Crystal record: Hg3NF3 (Pm-3m)

This crystal was derived from Mg3NF3 (Pm-3m) by replacing Mg by Hg.

We optimised the atoms and lattice with plane-wave PBEsol in Quantum ESPRESSO, keeping the symmetry. For comparison we relaxed it with the machine-learned potential PET-MAD-S 1.6 and PBE (GPAW).

Computing times, on virtual CPUs of a shared server
Method | k-points | One run
PBEsol (Quantum ESPRESSO) | 9×9×9 | 77 s on 2 CPUs
PBE (GPAW) | 9×9×9 | not given
r2SCAN (Quantum ESPRESSO) | 9×9×9 | 3.7 min on 12 CPUs
PET-MAD-S 1.6 | n/a | 1.4 s on 1 CPU
One run is the wall time to compute the 7-atom cell from scratch, at fixed geometry with those k-points, plus any analysis of its bands, orbitals and charges, which differs between methods.

A machine-learned potential finds that this structure, once disturbed, distorts and gains at least 38 meV per atom. The density of states is a broadened average over interpolated bands, and can be 20% or more from the value at the Fermi level itself.

The crystal is cubic (Pm-3m). Its primitive cell in POSCAR format:
Hg3NF3
1.0
4.789 0 0
0 4.789 0
0 0 4.789
N F Hg
1 3 3
Direct
0.5 0.5 0.5
0 0.5 0
0 0 0.5
0.5 0 0
0.5 0 0.5
0.5 0.5 0
0 0.5 0.5

At 0 K, PBEsol finds no imaginary vibration at the zone centre, though PET-MAD-S 1.6 finds it unstable, with imaginary vibration in a supercell of 56 atoms (down to 253i cm⁻¹).

Property | PBEsol | PET-MAD-S 1.6 | PBE
Formation energy (eV/atom) | −0.538 | −0.641 | −0.533
Volume per atom (Å³) | 15.69 | 15.98 | 16.46
Bulk modulus (GPa) | n/a | 95 | n/a
Density of states at E_F (states/eV per atom) | 0.12 | n/a | 0.11
Shear modulus (GPa) | n/a | 20 | n/a
Highest phonon at Γ (cm⁻¹) | 314 | 316 | n/a

It has no band gap in PBEsol.